Relaxed structures from a DFT study of interstitial P in HfO2 (Pca21)

They can include metastable forms and reference structures, such as a clean host or a free molecule. Learned potentials proposed many of the starting structures, and made any amorphous part.

A periodic cell (Hf32O64P, charge -3), relaxed in DD-RSH-CAM:
97
Lattice="10.4923 0 0 5.2462 -10.0601 0 5.2462 0 -10.1175" pbc="T T T"
Hf 10.916 -8.813 -9.951
Hf 8.069 -1.077 -10.044
P 13.459 -8.375 -9.458
O 9.784 -0.41 -9.179
O 19.867 -9.866 -8.919
O 11.872 -5.297 -8.925
O 17.128 -5.231 -8.894
O 14.478 -4.979 -8.902
O 9.257 -4.813 -8.876
O 12.104 -0.103 -8.862
O 6.594 -0.397 -8.728
O 11.242 -2.925 -8.366
O 16.338 -7.903 -8.263
O 8.509 -7.126 -8.268
O 5.894 -2.953 -8.284
O 8.564 -2.235 -8.257
O 13.842 -2.231 -8.342
O 11.017 -7.961 -8.005
Hf 18.254 -8.867 -7.609
Hf 10.289 -6.135 -7.583
Hf 12.964 -3.954 -7.627
Hf 7.665 -3.883 -7.611
Hf 10.414 -1.294 -7.564
Hf 5.065 -1.197 -7.6
Hf 15.503 -6.23 -7.492
Hf 12.784 -8.724 -7.197
O 13.533 -6.797 -7.157
O 9.068 -9.89 -6.376
O 14.325 -9.891 -6.434
O 9.062 -4.844 -6.351
O 11.737 -0.21 -6.364
O 6.447 -5.235 -6.338
O 11.671 -5.155 -6.344
O 14.404 -4.668 -6.285
O 6.387 -0.152 -6.217
O 12.374 -2.828 -5.882
O 7.219 -7.927 -5.812
O 9.821 -7.153 -5.759
O 7.162 -2.862 -5.79
O 4.565 -2.146 -5.759
O 9.769 -2.185 -5.746
O 15.232 -7.125 -5.559
O 12.414 -7.974 -5.284
Hf 15.936 -8.936 -5.123
Hf 8.033 -6.213 -5.083
Hf 13.407 -6.202 -5.074
Hf 8.023 -1.175 -5.07
Hf 13.301 -1.212 -5.11
Hf 10.569 -8.853 -4.952
Hf 5.419 -3.862 -5.032
Hf 10.688 -3.842 -5.034
O 9.236 -9.918 -3.856
O 14.526 -9.891 -3.884
O 6.721 -5.229 -3.798
O 11.971 -5.198 -3.828
O 14.601 -4.895 -3.768
O 9.29 -4.835 -3.847
O 6.638 -0.223 -3.767
O 11.907 -0.236 -3.821
O 5.938 -7.988 -3.418
O 8.632 -7.253 -3.382
O 3.346 -2.229 -3.361
O 5.984 -2.842 -3.294
O 8.604 -2.145 -3.285
O 11.222 -2.859 -3.25
O 11.121 -7.952 -3.121
O 13.87 -7.205 -3.116
Hf 7.674 -8.883 -2.597
Hf 10.364 -6.172 -2.585
Hf 7.692 -3.79 -2.58
Hf 12.926 -8.891 -2.548
Hf 13.018 -3.859 -2.499
Hf 5.067 -1.169 -2.544
Hf 10.332 -1.143 -2.525
Hf 5.191 -6.384 -2.419
O 9.072 -9.95 -1.443
O 14.274 -9.927 -1.375
O 9.12 -4.732 -1.357
O 6.847 -7.419 -1.34
O 11.729 -5.176 -1.306
O 6.421 -5.026 -1.332
O 3.838 -4.926 -1.264
O 6.431 -0.196 -1.265
O 1.209 -0.086 -1.263
O 9.849 -7.053 -0.87
O 4.451 -2.302 -0.905
O 12.416 -7.891 -0.711
O 1.916 -2.825 -0.709
O 7.166 -2.8 -0.75
O 9.825 -2.154 -0.741
O 4.556 -7.227 -0.542
Hf 7.986 -6.066 -0.218
Hf 10.638 -8.856 -0.005
Hf 13.271 -6.216 -0.006
Hf 5.371 -3.821 -0.044
Hf 10.69 -3.848 -0.014
Hf 8.069 -1.127 -0.03

A periodic cell (Hf32O64P, charge +4, atomic moments summing to 0.7 μB), relaxed in r2SCAN:
97
Lattice="10.4923 0 0 5.2462 -10.0601 0 5.2462 0 -10.1175" pbc="T T T"
Hf 8.042 -1.187 -10.113
O 17.169 -5.285 -8.851
O 11.942 -5.176 -8.866
O 9.239 -4.884 -8.898
O 14.529 -4.809 -8.862
O 11.852 -0.259 -8.866
O 14.54 -9.893 -8.833
O 6.688 -0.108 -8.848
O 19.961 -9.63 -8.669
O 16.341 -7.851 -8.362
O 11.079 -7.767 -8.308
O 13.758 -7.202 -8.316
O 5.967 -2.897 -8.332
O 11.185 -2.914 -8.299
O 8.55 -2.205 -8.31
O 13.848 -2.058 -8.298
O 8.687 -7.474 -8.039
Hf 15.508 -6.155 -7.571
Hf 10.442 -5.87 -7.597
Hf 7.677 -3.891 -7.581
Hf 12.996 -3.776 -7.578
Hf 5.185 -1.269 -7.558
Hf 10.26 -1.263 -7.577
Hf 13.042 -8.926 -7.525
Hf 17.736 -8.943 -7.516
P 9.846 -8.485 -7.439
O 8.994 -9.676 -6.385
O 14.315 -9.909 -6.274
O 6.438 -5.222 -6.334
O 11.749 -5.145 -6.294
O 9.097 -4.895 -6.339
O 14.327 -4.816 -6.322
O 6.518 -0.292 -6.256
O 11.593 -0.206 -6.274
O 9.91 -7.37 -6.071
O 12.452 -7.908 -5.765
O 15.011 -7.214 -5.799
O 7.156 -2.897 -5.789
O 12.416 -2.813 -5.783
O 9.764 -2.227 -5.781
O 4.543 -2.123 -5.8
O 17.551 -7.87 -5.741
Hf 7.987 -6.203 -5.064
Hf 5.411 -3.852 -5.05
Hf 13.316 -6.215 -5.031
Hf 10.688 -3.829 -4.993
Hf 8.061 -1.244 -5.016
Hf 13.28 -1.184 -5.011
Hf 10.827 -8.967 -4.935
Hf 15.837 -8.872 -4.941
O 9.34 -9.925 -3.821
O 6.666 -5.255 -3.818
O 11.917 -5.23 -3.788
O 9.281 -4.879 -3.826
O 14.546 -4.863 -3.796
O 11.941 -0.178 -3.789
O 14.546 -9.918 -3.708
O 6.725 -0.208 -3.743
O 8.657 -7.273 -3.401
O 13.866 -7.24 -3.254
O 5.976 -2.88 -3.262
O 3.348 -2.196 -3.28
O 5.971 -7.913 -3.172
O 11.269 -7.893 -3.234
O 11.228 -2.867 -3.239
O 8.613 -2.227 -3.224
Hf 7.755 -8.897 -2.56
Hf 12.994 -8.898 -2.459
Hf 5.086 -6.21 -2.516
Hf 10.331 -6.215 -2.549
Hf 7.715 -3.898 -2.55
Hf 12.974 -3.866 -2.538
Hf 5.1 -1.214 -2.518
Hf 10.34 -1.223 -2.487
O 9.093 -9.888 -1.275
O 11.744 -5.262 -1.279
O 6.48 -5.229 -1.271
O 3.852 -4.847 -1.285
O 9.119 -4.848 -1.291
O 1.26 -0.229 -1.288
O 6.471 -0.21 -1.262
O 14.359 -9.892 -1.16
O 9.765 -7.228 -0.784
O 7.178 -7.881 -0.738
O 12.408 -7.916 -0.666
O 4.513 -7.209 -0.703
O 1.924 -2.879 -0.726
O 7.158 -2.871 -0.739
O 4.54 -2.182 -0.724
O 9.788 -2.186 -0.68
Hf 5.494 -8.897 -0.154
Hf 10.616 -8.922 -0.057
Hf 13.248 -6.178 -0.089
Hf 8.071 -6.198 -0.013
Hf 5.419 -3.858 -0.042
Hf 10.687 -3.885 -0.033
Hf 8.002 -1.246 -0.02

A periodic cell (Hf32O64P, charge -2, atomic moments summing to 0.7 μB), relaxed in r2SCAN:
97
Lattice="10.4923 0 0 5.2462 -10.0601 0 5.2462 0 -10.1175" pbc="T T T"
Hf 13.318 -6.12 -10.06
Hf 15.918 -3.852 -10.104
Hf 10.56 -3.79 -10.07
Hf 13.281 -1.203 -10.108
Hf 10.115 -8.635 -9.709
O 14.515 -9.906 -8.851
O 11.824 -0.246 -8.884
O 11.861 -5.257 -8.832
O 17.136 -5.286 -8.829
O 9.215 -4.886 -8.833
O 14.529 -4.843 -8.824
O 6.493 -0.388 -8.79
O 19.584 -10.025 -8.701
O 8.675 -7.404 -8.51
O 16.421 -7.918 -8.307
O 13.79 -2.261 -8.288
O 8.555 -2.215 -8.3
O 5.892 -2.962 -8.234
O 11.162 -2.907 -8.237
O 13.79 -7.136 -8.114
O 11.056 -7.973 -7.955
Hf 18.09 -8.962 -7.562
Hf 12.882 -8.916 -7.628
Hf 7.656 -3.868 -7.581
Hf 10.263 -1.213 -7.592
Hf 15.549 -6.233 -7.547
Hf 10.32 -6.141 -7.527
Hf 12.932 -3.901 -7.544
Hf 5.056 -1.25 -7.526
O 11.673 -0.231 -6.379
O 9.045 -9.882 -6.276
O 14.279 -9.904 -6.339
O 6.445 -5.233 -6.296
O 11.685 -5.229 -6.284
O 14.316 -4.854 -6.281
O 9.06 -4.849 -6.321
O 6.419 -0.199 -6.277
O 17.635 -7.884 -5.86
O 9.777 -7.178 -5.826
O 7.164 -2.863 -5.782
O 12.435 -7.919 -5.674
O 15.054 -7.209 -5.742
O 12.407 -2.885 -5.747
O 4.543 -2.223 -5.743
O 9.78 -2.182 -5.741
Hf 15.88 -8.938 -5.103
Hf 8.058 -6.244 -5.054
Hf 10.642 -8.849 -5.041
Hf 13.333 -6.25 -4.986
Hf 5.422 -3.895 -5.017
Hf 10.667 -3.852 -5.01
Hf 8.01 -1.184 -5.037
Hf 13.302 -1.205 -5.032
O 11.888 -0.194 -3.912
O 9.317 -9.96 -3.816
O 14.519 -9.886 -3.784
O 6.732 -5.232 -3.771
O 11.936 -5.226 -3.769
O 9.295 -4.879 -3.786
O 14.601 -4.88 -3.751
O 6.669 -0.181 -3.781
O 8.783 -7.384 -3.503
O 5.935 -7.954 -3.407
O 5.983 -2.845 -3.278
O 3.351 -2.218 -3.252
O 11.265 -7.892 -3.207
O 13.883 -7.211 -3.192
O 11.187 -2.881 -3.222
O 8.565 -2.181 -3.23
Hf 7.682 -8.9 -2.584
Hf 12.985 -8.895 -2.531
Hf 5.257 -6.267 -2.474
Hf 10.301 -6.237 -2.524
Hf 12.96 -3.859 -2.496
Hf 7.682 -3.841 -2.485
Hf 5.108 -1.164 -2.536
Hf 10.347 -1.172 -2.505
O 7.227 -7.009 -1.661
O 1.487 -0.606 -1.538
O 9.268 -9.836 -1.337
O 11.687 -5.247 -1.266
O 6.31 -4.929 -1.262
O 9.107 -4.792 -1.269
O 6.551 -0.216 -1.278
O 14.403 -9.828 -1.184
O 3.784 -4.794 -1.237
O 12.444 -7.914 -0.707
O 9.835 -7.163 -0.686
O 4.531 -7.07 -0.724
O 7.141 -2.819 -0.665
O 9.787 -2.173 -0.699
O 4.512 -2.132 -0.725
O 1.94 -2.955 -0.595
P 7.2 -8.401 -0.187
Hf 10.672 -8.918 -0.035
Hf 13.229 -6.141 -0.05
Hf 2.756 -1.089 -0.032
